Relaxed structures: Ga7AsSb6

In Ga7AsSb6, one Sb atom in 18 (site 3 of 6) was replaced by P, S or Sn. All runs used one cell of 42 atoms, in which the atoms and the lattice relaxed.

Ga7AsSb6 (Cm), relaxed in r2SCAN:
{"group": "Cm", "cell": {"a": 7.439, "b": 4.295, "c": 24.648, "beta": 95.78}, "sites": [["As", "2a", 0.1072, 0, 0.3217], ["Ga", "2a", 0.0007, 0, 0.0021], ["Ga", "2a", 0.0707, 0.5, 0.712], ["Ga", "2a", 0.1406, 0, 0.422], ["Ga", "2a", 0.2157, 0.5, 0.1471], ["Ga", "2a", 0.2857, 0, 0.857], ["Ga", "2a", 0.3556, 0.5, 0.5669], ["Ga", "2a", 0.4308, 0, 0.2925], ["Sb", "2a", 0.0346, 0.5, 0.6039], ["Sb", "2a", 0.1797, 0.5, 0.0389], ["Sb", "2a", 0.2497, 0, 0.7489], ["Sb", "2a", 0.3196, 0.5, 0.459], ["Sb", "2a", 0.3947, 0, 0.1839], ["Sb", "2a", 0.4647, 0.5, 0.894]]}

Ga7AsSb6 (Cm), relaxed in PBE:
{"group": "Cm", "cell": {"a": 7.536, "b": 4.351, "c": 24.976, "beta": 95.78}, "sites": [["As", "2a", 0.3927, 0.5, 0.6782], ["Ga", "2a", 0.0692, 0.5, 0.7076], ["Ga", "2a", 0.1444, 0, 0.433], ["Ga", "2a", 0.2143, 0.5, 0.143], ["Ga", "2a", 0.2843, 0, 0.853], ["Ga", "2a", 0.3594, 0.5, 0.5779], ["Ga", "2a", 0.4293, 0, 0.288], ["Ga", "2a", 0.4993, 0.5, 0.9979], ["Sb", "2a", 0.0353, 0, 0.106], ["Sb", "2a", 0.1054, 0.5, 0.8162], ["Sb", "2a", 0.1804, 0, 0.5409], ["Sb", "2a", 0.2503, 0.5, 0.251], ["Sb", "2a", 0.3203, 0, 0.9611], ["Sb", "2a", 0.4654, 0, 0.396]]}

P substituting for Sb (site 3 of 6) in Ga7AsSb6 (Cm), 1 in 18, relaxed in r2SCAN:
42
Lattice="-6.4061 -3.6986 0.0003 -6.4061 3.6986 0.0006 2.1371 -1.2339 -24.3869" pbc="T T T"
Sb -6.406 -1.235 -21.793
Sb -2.134 -1.232 -21.794
Sb -4.268 2.464 -21.776
Ga -8.535 0.003 -20.87
Ga -4.27 -0.008 -20.87
Ga -0.003 0.002 -20.871
Sb -8.526 0.008 -18.221
Sb -4.27 -0.017 -18.222
Sb -0.012 0.007 -18.222
Ga -4.269 -2.492 -17.303
Ga -6.383 1.245 -17.303
Ga -2.156 1.245 -17.305
Sb -4.269 -2.502 -14.656
Sb -6.374 1.25 -14.656
Sb -2.165 1.25 -14.657
Ga -6.405 -1.234 -13.812
Ga -2.134 -1.233 -13.813
Ga -4.269 2.465 -13.593
Sb -6.405 -1.234 -11.192
Sb -2.134 -1.233 -11.192
P -4.27 2.465 -11.179
Ga -8.693 -0.088 -10.378
Ga 0.153 -0.089 -10.378
Ga -4.27 0.175 -10.378
As -8.566 -0.015 -7.915
As -4.27 0.028 -7.916
As 0.026 -0.015 -7.915
Ga -4.27 -2.461 -7.19
Ga -6.41 1.23 -7.19
Ga -2.131 1.23 -7.19
Sb -4.27 -2.454 -4.528
Sb -6.416 1.227 -4.528
Sb -2.127 1.228 -4.528
Ga -6.406 -1.234 -3.607
Ga -2.134 -1.232 -3.607
Ga -4.272 2.466 -3.636
Sb -6.406 -1.235 -0.959
Sb -2.134 -1.232 -0.959
Sb -4.273 2.467 -0.979
Ga -8.545 -0.002 -0.055
Ga -4.271 0.004 -0.055
Ga 0.003 -0.002 -0.043

P substituting for Sb (site 3 of 6) in Ga7AsSb6 (Cm), 1 in 18, relaxed in PBE:
42
Lattice="-6.4891 -3.7465 0.0004 -6.4891 3.7465 0.0007 2.1652 -1.2501 -24.7079" pbc="T T T"
Sb -6.489 -1.251 -22.079
Sb -2.161 -1.248 -22.08
Sb -4.323 2.496 -22.062
Ga -8.645 0.003 -21.144
Ga -4.325 -0.008 -21.144
Ga -0.003 0.001 -21.144
Sb -8.635 0.008 -18.461
Sb -4.325 -0.019 -18.461
Sb -0.013 0.007 -18.461
Ga -4.324 -2.526 -17.53
Ga -6.464 1.261 -17.529
Ga -2.185 1.261 -17.531
Sb -4.324 -2.535 -14.849
Sb -6.456 1.266 -14.848
Sb -2.193 1.266 -14.849
Ga -6.487 -1.25 -13.994
Ga -2.161 -1.25 -13.994
Ga -4.324 2.497 -13.771
Sb -6.488 -1.25 -11.341
Sb -2.162 -1.249 -11.341
P -4.325 2.497 -11.33
Ga -8.808 -0.091 -10.519
Ga 0.158 -0.091 -10.519
Ga -4.325 0.18 -10.519
As -8.676 -0.014 -8.023
As -4.326 0.028 -8.023
As 0.025 -0.014 -8.023
Ga -4.326 -2.495 -7.284
Ga -6.491 1.247 -7.284
Ga -2.161 1.248 -7.284
Sb -4.325 -2.486 -4.586
Sb -6.499 1.242 -4.586
Sb -2.154 1.244 -4.586
Ga -6.489 -1.25 -3.652
Ga -2.162 -1.248 -3.653
Ga -4.327 2.498 -3.683
Sb -6.489 -1.251 -0.97
Sb -2.161 -1.248 -0.971
Sb -4.328 2.499 -0.991
Ga -8.656 -0.002 -0.055
Ga -4.326 0.004 -0.055
Ga 0.003 -0.002 -0.042

S substituting for Sb (site 3 of 6) in Ga7AsSb6 (Cm), 1 in 18, relaxed in r2SCAN:
42
Lattice="-6.4341 -3.7119 0.0014 -6.4365 3.7161 0.0029 2.1537 -1.2434 -24.4233" pbc="T T T"
Sb -6.429 -1.241 -21.828
Sb -2.138 -1.24 -21.829
Sb -4.284 2.474 -21.814
Ga -8.568 0.002 -20.918
Ga -4.284 -0.009 -20.919
Ga 0.003 -0.002 -20.92
Sb -8.561 0.007 -18.256
Sb -4.284 -0.017 -18.258
Sb -0.004 0.003 -18.26
Ga -4.282 -2.504 -17.355
Ga -6.406 1.248 -17.354
Ga -2.159 1.247 -17.357
Sb -4.285 -2.5 -14.69
Sb -6.411 1.249 -14.688
Sb -2.16 1.247 -14.691
Ga -6.429 -1.239 -13.848
Ga -2.139 -1.24 -13.85
Ga -4.285 2.474 -13.687
Sb -6.431 -1.238 -11.224
Sb -2.141 -1.24 -11.225
S -4.287 2.475 -11.177
Ga 0.091 -0.052 -10.324
Ga -8.663 -0.05 -10.321
Ga -4.286 0.099 -10.322
As -8.615 -0.019 -7.881
As -4.288 0.042 -7.883
As 0.037 -0.021 -7.884
Ga -4.287 -2.462 -7.195
Ga -6.446 1.232 -7.194
Ga -2.132 1.231 -7.194
Sb -4.288 -2.464 -4.528
Sb -6.444 1.234 -4.526
Sb -2.136 1.233 -4.527
Ga -6.433 -1.238 -3.611
Ga -2.142 -1.238 -3.613
Ga -4.29 2.477 -3.639
Sb -6.436 -1.237 -0.959
Sb -2.144 -1.236 -0.96
Sb -4.293 2.478 -0.975
Ga -8.583 0.001 -0.061
Ga -4.29 0.004 -0.062
Ga 0.002 -0.001 -0.054

S substituting for Sb (site 3 of 6) in Ga7AsSb6 (Cm), 1 in 18, relaxed in PBE:
42
Lattice="-6.5178 -3.7597 0.0017 -6.5207 3.7647 0.0033 2.1831 -1.2604 -24.7656" pbc="T T T"
Sb -6.512 -1.257 -22.133
Sb -2.164 -1.256 -22.135
Sb -4.339 2.505 -22.117
Ga -8.678 0.002 -21.211
Ga -4.338 -0.01 -21.212
Ga 0.004 -0.002 -21.213
Sb -8.67 0.009 -18.514
Sb -4.34 -0.02 -18.516
Sb -0.006 0.003 -18.518
Ga -4.337 -2.539 -17.601
Ga -6.487 1.266 -17.6
Ga -2.189 1.264 -17.604
Sb -4.339 -2.531 -14.9
Sb -6.495 1.264 -14.899
Sb -2.186 1.262 -14.901
Ga -6.512 -1.256 -14.053
Ga -2.166 -1.257 -14.055
Ga -4.34 2.506 -13.886
Sb -6.515 -1.253 -11.395
Sb -2.169 -1.256 -11.396
S -4.343 2.507 -11.338
Ga -8.775 -0.05 -10.467
Ga 0.091 -0.053 -10.469
Ga -4.341 0.1 -10.468
As -8.726 -0.019 -7.99
As -4.344 0.042 -7.992
As 0.037 -0.021 -7.993
Ga -4.342 -2.496 -7.286
Ga -6.528 1.249 -7.284
Ga -2.161 1.248 -7.285
Sb -4.344 -2.495 -4.583
Sb -6.529 1.25 -4.581
Sb -2.164 1.249 -4.583
Ga -6.517 -1.254 -3.654
Ga -2.17 -1.253 -3.656
Ga -4.347 2.509 -3.685
Sb -6.52 -1.253 -0.968
Sb -2.172 -1.252 -0.969
Sb -4.349 2.511 -0.986
Ga -8.695 0.002 -0.059
Ga -4.346 0.005 -0.06
Ga 0.003 -0.002 -0.05

Sn substituting for Sb (site 3 of 6) in Ga7AsSb6 (Cm), 1 in 18, relaxed in r2SCAN:
42
Lattice="-6.4364 -3.7144 -0.0005 -6.4379 3.7169 -0.001 2.1431 -1.2373 -24.5607" pbc="T T T"
Sb -6.439 -1.236 -21.959
Sb -2.148 -1.237 -21.958
Sb -4.295 2.48 -21.964
Ga -8.587 0.002 -21.052
Ga -4.293 0.004 -21.051
Ga -0.001 0 -21.051
Sb -8.59 0 -18.404
Sb -4.294 0.008 -18.403
Sb 0.002 -0.001 -18.403
Ga -4.293 -2.467 -17.491
Ga -6.447 1.237 -17.491
Ga -2.141 1.236 -17.49
Sb -4.293 -2.482 -14.846
Sb -6.434 1.244 -14.847
Sb -2.153 1.243 -14.846
Ga -6.438 -1.236 -13.923
Ga -2.147 -1.237 -13.923
Ga -4.294 2.479 -13.9
Sb -6.438 -1.236 -11.269
Sb -2.147 -1.238 -11.268
Sn -4.294 2.479 -11.296
Ga -8.613 -0.015 -10.365
Ga -4.292 0.035 -10.365
Ga 0.028 -0.016 -10.365
As -8.574 0.008 -7.898
As -4.292 -0.01 -7.897
As -0.011 0.006 -7.897
Ga -4.292 -2.482 -7.18
Ga -6.433 1.243 -7.181
Ga -2.152 1.242 -7.18
Sb -4.292 -2.479 -4.509
Sb -6.435 1.242 -4.51
Sb -2.149 1.241 -4.509
Ga -6.437 -1.237 -3.614
Ga -2.146 -1.238 -3.614
Ga -4.292 2.478 -3.604
Sb -6.437 -1.236 -0.957
Sb -2.146 -1.238 -0.957
Sb -4.292 2.478 -0.95
Ga -8.582 0.002 -0.05
Ga -0.001 0.001 -0.054
Ga -4.291 0 -0.05

Sn substituting for Sb (site 3 of 6) in Ga7AsSb6 (Cm), 1 in 18, relaxed in PBE:
42
Lattice="-6.5223 -3.7637 -0.0006 -6.524 3.7667 -0.0012 2.1712 -1.2535 -24.8843" pbc="T T T"
Sb -4.352 2.513 -22.253
Sb -6.525 -1.252 -22.247
Sb -2.177 -1.254 -22.246
Ga -8.702 0.002 -21.329
Ga -4.351 0.005 -21.328
Ga -0.001 0 -21.328
Sb -8.706 0 -18.646
Sb -4.351 0.009 -18.646
Sb 0.002 -0.001 -18.645
Ga -4.351 -2.499 -17.722
Ga -6.534 1.253 -17.722
Ga -2.169 1.252 -17.721
Sb -4.35 -2.515 -15.042
Sb -6.52 1.261 -15.043
Sb -2.182 1.26 -15.042
Ga -6.524 -1.252 -14.108
Ga -2.176 -1.254 -14.108
Ga -4.351 2.512 -14.085
Sb -6.525 -1.252 -11.419
Sb -2.177 -1.254 -11.419
Sn -4.352 2.512 -11.446
Ga -8.727 -0.014 -10.504
Ga -4.35 0.035 -10.503
Ga 0.027 -0.016 -10.503
As -8.689 0.009 -8.004
As -4.35 -0.01 -8.004
As -0.012 0.007 -8.004
Ga -4.35 -2.516 -7.275
Ga -6.519 1.261 -7.275
Ga -2.182 1.26 -7.274
Sb -4.35 -2.512 -4.567
Sb -6.521 1.259 -4.567
Sb -2.179 1.258 -4.567
Ga -6.524 -1.253 -3.661
Ga -2.175 -1.254 -3.66
Ga -4.35 2.511 -3.65
Sb -6.523 -1.253 -0.969
Sb -2.175 -1.255 -0.968
Sb -4.349 2.511 -0.961
Ga -8.697 0.003 -0.05
Ga -0.001 0.001 -0.053
Ga -4.349 0 -0.049
